Relaxed structures: Cs2GeCl6

Biaxial strain was applied to Cs2GeCl6 in the (001) plane. Positive strain is tensile. The atoms and the rest of the lattice relaxed, so that the only stress is the imposed one.

Cs2GeCl6 (Fm-3m), -0.75% biaxial strain in the (001) plane, relaxed in PBEsol (VASP):
{"group": "I4/mmm", "cell": {"a": 7.163, "c": 10.278}, "sites": [["Cl", "4e", 0, 0, 0.2252], ["Cl", "8h", 0.228, 0.228, 0], ["Cs", "4d", 0, 0.5, 0.25], ["Ge", "2a", 0, 0, 0]]}

Cs2GeCl6 (Fm-3m), -1.5% biaxial strain in the (001) plane, relaxed in PBEsol (VASP):
{"group": "I4/mmm", "cell": {"a": 7.109, "c": 10.349}, "sites": [["Cl", "4e", 0, 0, 0.2239], ["Cl", "8h", 0.2295, 0.2295, 0], ["Cs", "4d", 0, 0.5, 0.25], ["Ge", "2a", 0, 0, 0]]}

Cs2GeCl6 (Fm-3m), -2.25% biaxial strain in the (001) plane, relaxed in PBEsol (VASP):
{"group": "I4/mmm", "cell": {"a": 7.055, "c": 10.421}, "sites": [["Cl", "4e", 0, 0, 0.2227], ["Cl", "8h", 0.231, 0.231, 0], ["Cs", "4d", 0, 0.5, 0.25], ["Ge", "2a", 0, 0, 0]]}

Cs2GeCl6 (Fm-3m), -2.25% biaxial strain in the (001) plane, other dimensions held, relaxed in PBEsol (VASP):
{"group": "I4/mmm", "cell": {"a": 7.055, "c": 10.206}, "sites": [["Cl", "4e", 0, 0, 0.2267], ["Cl", "8h", 0.2312, 0.2312, 0], ["Cs", "4d", 0, 0.5, 0.25], ["Ge", "2a", 0, 0, 0]]}
